Relaxed structures: Cs2Ni3Se4

In Cs2Ni3Se4, every Ni atom was replaced by Pd or Pt. Each began in the structure of Cs2Ni3Se4, and the atoms and the lattice relaxed within its symmetry.

Cs2Ni3Se4 (Fmmm), relaxed in HSE06 (VASP):
{"group": "Fmmm", "cell": {"a": 6.213, "b": 10.559, "c": 15.235}, "sites": [["Cs", "8i", 0, 0, 0.3411], ["Ni", "4a", 0, 0, 0], ["Ni", "8e", 0.25, 0.25, 0], ["Se", "16m", 0, 0.1675, 0.0992]]}

Cs2Ni3Se4 (Fmmm), relaxed in PBEsol (VASP):
{"group": "Fmmm", "cell": {"a": 6.124, "b": 10.463, "c": 14.586}, "sites": [["Cs", "8i", 0, 0, 0.3437], ["Ni", "4a", 0, 0, 0], ["Ni", "8e", 0.25, 0.25, 0], ["Se", "16m", 0, 0.1673, 0.103]]}

Cs2Ni3Se4 (Fmmm), relaxed in r2SCAN (VASP):
{"group": "Fmmm", "cell": {"a": 6.198, "b": 10.565, "c": 14.917}, "sites": [["Cs", "8i", 0, 0, 0.3409], ["Ni", "4a", 0, 0, 0], ["Ni", "8e", 0.25, 0.25, 0], ["Se", "16m", 0, 0.1674, 0.1013]]}

Cs2Ni3Se4 (Fmmm), relaxed in BEEF-vdW (VASP):
{"group": "Fmmm", "cell": {"a": 6.333, "b": 10.776, "c": 15.156}, "sites": [["Cs", "8i", 0, 0, 0.3436], ["Ni", "4a", 0, 0, 0], ["Ni", "8e", 0.25, 0.25, 0], ["Se", "16m", 0, 0.1675, 0.1006]]}

Cs2Pd3Se4 (Fmmm), relaxed in HSE06 (VASP):
{"group": "Fmmm", "cell": {"a": 6.574, "b": 11.154, "c": 14.87}, "sites": [["Cs", "8i", 0, 0, 0.3451], ["Pd", "4a", 0, 0, 0], ["Pd", "8e", 0.25, 0.25, 0], ["Se", "16m", 0, 0.1679, 0.1072]]}

Cs2Pd3Se4 (Fmmm), relaxed in PBEsol (VASP):
{"group": "Fmmm", "cell": {"a": 6.485, "b": 11.054, "c": 14.222}, "sites": [["Cs", "8i", 0, 0, 0.3473], ["Pd", "4a", 0, 0, 0], ["Pd", "8e", 0.25, 0.25, 0], ["Se", "16m", 0, 0.1679, 0.1129]]}

Cs2Pd3Se4 (Fmmm), relaxed in BEEF-vdW (VASP):
{"group": "Fmmm", "cell": {"a": 6.703, "b": 11.389, "c": 14.824}, "sites": [["Cs", "8i", 0, 0, 0.3469], ["Pd", "4a", 0, 0, 0], ["Pd", "8e", 0.25, 0.25, 0], ["Se", "16m", 0, 0.1679, 0.1098]]}

Cs2Pt3Se4 (Fmmm), relaxed in HSE06 (VASP):
{"group": "Fmmm", "cell": {"a": 6.686, "b": 11.394, "c": 14.477}, "sites": [["Cs", "8i", 0, 0, 0.3524], ["Pt", "4a", 0, 0, 0], ["Pt", "8e", 0.25, 0.25, 0], ["Se", "16m", 0, 0.1677, 0.1074]]}

Cs2Pt3Se4 (Fmmm), relaxed in BEEF-vdW (VASP):
{"group": "Fmmm", "cell": {"a": 6.804, "b": 11.628, "c": 14.418}, "sites": [["Cs", "8i", 0, 0, 0.3529], ["Pt", "4a", 0, 0, 0], ["Pt", "8e", 0.25, 0.25, 0], ["Se", "16m", 0, 0.1676, 0.1097]]}

Cs2Pd3Se4 (Fmmm), held on the lattice of Cs2Ni3Se4, relaxed in HSE06 (VASP):
{"group": "Fmmm", "cell": {"a": 6.212, "b": 10.559, "c": 15.239}, "sites": [["Cs", "8i", 0, 0, 0.3388], ["Pd", "4a", 0, 0, 0], ["Pd", "8e", 0.25, 0.25, 0], ["Se", "16m", 0, 0.1678, 0.11]]}

Cs2Pd3Se4 (Fmmm), held on the lattice of Cs2Ni3Se4, relaxed in PBEsol (VASP):
{"group": "Fmmm", "cell": {"a": 6.124, "b": 10.463, "c": 14.586}, "sites": [["Cs", "8i", 0, 0, 0.3406], ["Pd", "4a", 0, 0, 0], ["Pd", "8e", 0.25, 0.25, 0], ["Se", "16m", 0, 0.1678, 0.1161]]}

Cs2Pd3Se4 (Fmmm), held on the lattice of Cs2Ni3Se4, relaxed in r2SCAN (VASP):
{"group": "Fmmm", "cell": {"a": 6.197, "b": 10.566, "c": 14.915}, "sites": [["Cs", "8i", 0, 0, 0.3389], ["Pd", "4a", 0, 0, 0], ["Pd", "8e", 0.25, 0.25, 0], ["Se", "16m", 0, 0.1679, 0.1137]]}

Cs2Pd3Se4 (Fmmm), held on the lattice of Cs2Ni3Se4, relaxed in BEEF-vdW (VASP):
{"group": "Fmmm", "cell": {"a": 6.333, "b": 10.776, "c": 15.16}, "sites": [["Cs", "8i", 0, 0, 0.3419], ["Pd", "4a", 0, 0, 0], ["Pd", "8e", 0.25, 0.25, 0], ["Se", "16m", 0, 0.1679, 0.1129]]}
